Relaxed structures: CuIn4

In CuIn4, every Cu atom was replaced by Pd, Ag or Au. Each began in the structure of CuIn4, and the atoms and the lattice relaxed within its symmetry.

AgIn4 (C2/m), held on the lattice of CuIn4, relaxed in PBEsol (VASP):
{"group": "C2/m", "cell": {"a": 5.944, "b": 3.217, "c": 12.042, "beta": 103.78}, "sites": [["Ag", "2b", 0, 0.5, 0], ["In", "4i", 0.0913, 0, 0.8195], ["In", "4i", 0.194, 0.5, 0.6066]]}
